Ag7In2 (P-3m1)

Ag7In2 was modelled from Ag7Al2 (P-3m1) by replacing Al by In.

The geometry is from r2SCAN (VASP, 450 eV cutoff) under symmetry constraints. Values from PBEsol (VASP) and the machine-learned potential PET-OMat-S follow a separate relaxation.

Computing times, on virtual CPUs of a shared Intel Xeon server
Method | k-points | One run
r2SCAN (VASP) | 8×8×4 | 4.8 min on 2 CPUs
PBEsol (VASP) | 8×8×4 | 3.2 min on 1 CPU
MS0 (VASP) | 8×8×4 | 2.6 min on 2 CPUs
PET-OMat-S | n/a | under 1 s on 1 CPU
One run is the wall time to compute the 9-atom cell from scratch, at fixed geometry with those k-points, plus any analysis of its bands, orbitals and charges, which differs between methods.

A machine-learned potential finds that this structure, once disturbed, distorts and gains at least 20 meV per atom. The density of states is a broadened average over interpolated bands, and can be 20% or more from the value at the Fermi level itself.

Property | Method and value
Formation energy (eV/atom) | r2SCAN gives −0.026, PBEsol gives −0.038, PET-OMat-S gives −0.037
Volume per atom (Å³) | r2SCAN gives 18.32, PBEsol gives 17.67, PET-OMat-S gives 18.90
Density of states at E_F (states/eV per atom) | r2SCAN gives 0.27, PBEsol gives 0.27

It has no band gap in r2SCAN.

At 0 K, PET-OMat-S finds almost no stiffness against one strain.

The crystal is trigonal (P-3m1). Its primitive cell in extended XYZ format, in Å:
9
Lattice="4.7115 0 0 -2.3557 4.0803 0 0 0 8.5776" pbc="T T T"
In 0 2.72 6.648
In 2.356 1.36 1.929
Ag 0 0 0
Ag 0 0 2.874
Ag 0 0 5.703
Ag 0 2.72 0.94
Ag 2.356 1.36 7.638
Ag 0 2.72 3.805
Ag 2.356 1.36 4.773